Relaxed structures: GaAlAsSb

In GaAlAsSb, one As atom in 7 was replaced by Si or Te. All runs used one cell of 28 atoms, in which the atoms and the lattice relaxed.

Si substituting for As in GaAlAsSb (R3m), 1 in 7, relaxed in PBEsol (GPAW):
{"group": "R3", "cell": {"a": 10.984, "c": 20.641}, "sites": [["Al", "3a", 0, 0, 0.7081], ["Al", "9b", 0.0473, 0.813, 0.3742], ["Al", "9b", 0.1419, 0.4284, 0.7084], ["As", "9b", 0.0465, 0.8088, 0.0071], ["As", "9b", 0.1434, 0.4292, 0.3396], ["Ga", "3a", 0, 0, 0.2252], ["Ga", "9b", 0.0493, 0.8103, 0.8878], ["Ga", "9b", 0.1433, 0.4288, 0.2201], ["Sb", "3a", 0, 0, 0.838], ["Sb", "9b", 0.0483, 0.8082, 0.5043], ["Sb", "9b", 0.1444, 0.4309, 0.8378], ["Si", "3a", 0, 0, 0.341]]}

Te substituting for As in GaAlAsSb (R3m), 1 in 7, relaxed in PBEsol (GPAW):
{"group": "R3", "cell": {"a": 11.124, "c": 20.673}, "sites": [["Al", "3a", 0, 0, 0.2907], ["Al", "9b", 0.0462, 0.2383, 0.9574], ["Al", "9b", 0.1263, 0.719, 0.2878], ["As", "9b", 0.0443, 0.2346, 0.3274], ["As", "9b", 0.1446, 0.7118, 0.6596], ["Ga", "3a", 0, 0, 0.7922], ["Ga", "9b", 0.0489, 0.2386, 0.4477], ["Ga", "9b", 0.1431, 0.7124, 0.7798], ["Sb", "3a", 0, 0, 0.1614], ["Sb", "9b", 0.05, 0.2436, 0.8286], ["Sb", "9b", 0.143, 0.7153, 0.1601], ["Te", "3a", 0, 0, 0.6603]]}
